Relaxed structures: HfTi2Cr2N5

In HfTi2Cr2N5, one Ti atom in 8 (site 1 of 2) was replaced by Zr, Mo or Sn. All runs used one cell of 40 atoms, in which the atoms and the lattice relaxed.

HfTi2Cr2N5 (R3m), spin-polarized, relaxed in PBEsol:
{"group": "R3m", "cell": {"a": 3.02, "c": 35.789}, "sites": [["Cr", "3a", 0, 0, 0.0016], ["Cr", "3a", 0, 0, 0.6027], ["Hf", "3a", 0, 0, 0.2022], ["N", "3a", 0, 0, 0.0971], ["N", "3a", 0, 0, 0.3014], ["N", "3a", 0, 0, 0.498], ["N", "3a", 0, 0, 0.697], ["N", "3a", 0, 0, 0.9058], ["Ti", "3a", 0, 0, 0.3968], ["Ti", "3a", 0, 0, 0.7974]]}

Zr substituting for Ti (site 1 of 2) in HfTi2Cr2N5 (R3m), 1 in 8, spin-polarized, relaxed in PBEsol:
{"group": "R3m", "cell": {"a": 6.069, "c": 35.954}, "sites": [["Cr", "3a", 0, 0, 0.103], ["Cr", "3a", 0, 0, 0.5015], ["Cr", "9b", 0.0002, 0.5001, 0.1031], ["Cr", "9b", 0.167, 0.3339, 0.8348], ["Hf", "3a", 0, 0, 0.7032], ["Hf", "9b", 0.0011, 0.5006, 0.703], ["N", "3a", 0, 0, 0.1967], ["N", "3a", 0, 0, 0.4061], ["N", "3a", 0, 0, 0.5969], ["N", "3a", 0, 0, 0.8014], ["N", "3a", 0, 0, 0.9984], ["N", "9b", 0.0001, 0.5, 0.8014], ["N", "9b", 0.0003, 0.5001, 0.1963], ["N", "9b", 0.0095, 0.5048, 0.5958], ["N", "9b", 0.1672, 0.3343, 0.7396], ["N", "9b", 0.1703, 0.3406, 0.3327], ["Ti", "3a", 0, 0, 0.8962], ["Ti", "9b", 0.0005, 0.5003, 0.2975], ["Ti", "9b", 0.1688, 0.3377, 0.229], ["Zr", "3a", 0, 0, 0.297]]}

Mo substituting for Ti (site 1 of 2) in HfTi2Cr2N5 (R3m), 1 in 8, spin-polarized, relaxed in PBEsol:
{"group": "R3m", "cell": {"a": 6.051, "c": 35.754}, "sites": [["Cr", "3a", 0, 0, 0.1033], ["Cr", "3a", 0, 0, 0.5013], ["Cr", "9b", 0.0008, 0.5004, 0.1029], ["Cr", "9b", 0.1667, 0.3334, 0.8349], ["Hf", "3a", 0, 0, 0.7033], ["Hf", "9b", 0.1673, 0.3347, 0.0351], ["Mo", "3a", 0, 0, 0.2983], ["N", "3a", 0, 0, 0.1972], ["N", "3a", 0, 0, 0.4056], ["N", "3a", 0, 0, 0.5972], ["N", "3a", 0, 0, 0.8014], ["N", "3a", 0, 0, 0.9979], ["N", "9b", 0.0017, 0.5008, 0.197], ["N", "9b", 0.0069, 0.5034, 0.5966], ["N", "9b", 0.1669, 0.3338, 0.1347], ["N", "9b", 0.1677, 0.3354, 0.7389], ["N", "9b", 0.1716, 0.3432, 0.3319], ["Ti", "3a", 0, 0, 0.8949], ["Ti", "9b", 0.0021, 0.501, 0.8974], ["Ti", "9b", 0.1667, 0.3335, 0.6306]]}

Sn substituting for Ti (site 1 of 2) in HfTi2Cr2N5 (R3m), 1 in 8, spin-polarized, relaxed in PBEsol:
{"group": "R3m", "cell": {"a": 6.083, "c": 35.849}, "sites": [["Cr", "3a", 0, 0, 0.3982], ["Cr", "3a", 0, 0, 0.9976], ["Cr", "9b", 0.0003, 0.5001, 0.3967], ["Cr", "9b", 0.0015, 0.5007, 0.9986], ["Hf", "3a", 0, 0, 0.7959], ["Hf", "9b", 0.1689, 0.3377, 0.1297], ["N", "3a", 0, 0, 0.0937], ["N", "3a", 0, 0, 0.3032], ["N", "3a", 0, 0, 0.5014], ["N", "3a", 0, 0, 0.6987], ["N", "3a", 0, 0, 0.9032], ["N", "9b", 0.0008, 0.5004, 0.5011], ["N", "9b", 0.0026, 0.5013, 0.3039], ["N", "9b", 0.167, 0.334, 0.0318], ["N", "9b", 0.1678, 0.3356, 0.4265], ["N", "9b", 0.169, 0.338, 0.2368], ["Sn", "3a", 0, 0, 0.2038], ["Ti", "3a", 0, 0, 0.6056], ["Ti", "9b", 0.0016, 0.5008, 0.2022], ["Ti", "9b", 0.0113, 0.5056, 0.6054]]}
